Crystal record: Mn4SnP10 (R3m)

The starting structure is that of Cu4SnP10 (R3m), with Cu replaced by Mn.

VASP relaxed the atoms and the lattice in PBE, with PBE PAW potentials (P, Mn_pv, Sn_d), a 520 eV cutoff, Gaussian smearing of 0.1 eV and 5×5×5 k-points along the computed cell's own vectors. The spins are collinear and spin–orbit coupling is left out, so no moment has an orbital part. An atom's moment is the part within a sphere round it, so the atoms' moments needn't add up to the cell's. In a test, such moments on V to Ni lay typically 0.2 to 0.4 μB from measured ordered moments. In a test, a search of spin orders like the one below ended with antiparallel spins for three in four known antiferromagnets, and with parallel ones for seven in eight ferromagnets.

Computing times, on virtual CPUs of a shared server
Method | k-points | Work | Runs | Total CPU time
PBE (VASP) | 5×5×5 | 1 cell of 15 atoms, relaxed | 7 | 2.1 h
A total includes any relaxation, mostly from another method's geometry, and further runs for band edges, spin states, other properties or references, whose cells and meshes can differ.

The PBE formation energy is against the pure elements, each relaxed by the same method, and has no fitted corrections. In a test on known compounds, such values lay typically 0.05 eV per atom from measured enthalpies, and over 0.18 in one case of ten. It doesn't show whether the crystal is stable against other compounds.

Net spin moment of the 15-atom cell: PBE gives 13.73 μB
Formation energy: PBE gives 0.016 eV/atom
Volume: PBE gives 18.27 Å³ per atom

In PBE the state given has parallel spins, and no gap or one of under 0.1 eV. Its spins started with sizes of 4 μB on Mn. The crystal was first relaxed from a start with parallel spins, and two other patterns of signs were then tried at that geometry. The first state is the one given. The nearest other had antiparallel spins that don't cancel, with a net moment of 0.26 μB for this cell, and lay 16 meV per atom of Mn above it. An order that wasn't tried may lie lower. The relaxation kept the symmetry of the atoms and their starting spins. Any distortions of under 0.02 Å were then averaged out.

The crystal is trigonal (R3m). Its 15-atom cell in extended XYZ format, in Å:
15
Lattice="3.5891 2.0722 6.1423 -3.5891 2.0722 6.1423 0 -4.1443 6.1423" pbc="T T T"
P 0 -2.035 3.105
P -1.762 1.017 3.105
P 0 0 16.049
P 0 2.065 13.15
P 1.715 0.99 12.276
P 1.762 1.017 3.105
P 1.789 -1.033 13.15
P -1.789 -1.033 13.15
P -1.715 0.99 12.276
P 0 -1.981 12.276
Mn 0 0 18.344
Mn 1.404 0.81 9.926
Mn 0 -1.621 9.926
Mn -1.404 0.81 9.926
Sn 0 0 7.691

Spin moments in μB, in the same order of atoms:
PBE: −0.04 −0.04 0.00 0.01 0.01 −0.04 0.01 0.01 0.01 0.01 3.25 3.14 3.14 3.14 −0.02